Relaxed structures: TaTi3Si4

One point defect at a time was put into TaTi3Si4: Si vacancy (site 1 of 2); Ti vacancy (site 1 of 3). The perfect cell has 32 atoms. Its lattice was held, and the atoms relaxed.

A neutral Si vacancy (site 1 of 2) in TaTi3Si4 (Pmmm), 32-atom cell, relaxed in PBEsol (VASP):
{"group": "Fmm2", "cell": {"a": 8.663, "b": 14.207, "c": 15.084}, "sites": [["Si", "4a", 0, 0, 0.1502], ["Si", "4a", 0, 0, 0.3978], ["Si", "4a", 0, 0, 0.6552], ["Si", "8c", 0, 0.2493, 0.3983], ["Si", "8c", 0, 0.2494, 0.6521], ["Si", "16e", 0.2459, 0.1284, 0.9002], ["Si", "16e", 0.2476, 0.1217, 0.6509], ["Ta", "8c", 0, 0.1237, 0.5235], ["Ta", "8c", 0, 0.1259, 0.0225], ["Ti", "8b", 0.25, 0.25, 0.0293], ["Ti", "8b", 0.25, 0.25, 0.2721], ["Ti", "8c", 0, 0.1246, 0.2762], ["Ti", "8c", 0, 0.1254, 0.7799], ["Ti", "8d", 0.2453, 0, 0.0203], ["Ti", "8d", 0.2498, 0, 0.779]]}

A neutral Ti vacancy (site 1 of 3) in TaTi3Si4 (Pmmm), 32-atom cell, relaxed in PBEsol (VASP):
{"group": "Fmmm", "cell": {"a": 8.663, "b": 14.207, "c": 15.084}, "sites": [["Si", "16j", 0.25, 0.25, 0.1256], ["Si", "16m", 0, 0.1202, 0.3751], ["Si", "16m", 0, 0.1262, 0.1233], ["Si", "16n", 0.2406, 0, 0.3723], ["Ta", "16o", 0.2374, 0.123, 0.5], ["Ti", "4a", 0, 0, 0], ["Ti", "8c", 0, 0.25, 0.25], ["Ti", "8h", 0, 0.2473, 0], ["Ti", "8i", 0, 0, 0.2433], ["Ti", "16k", 0.25, 0.1252, 0.25]]}
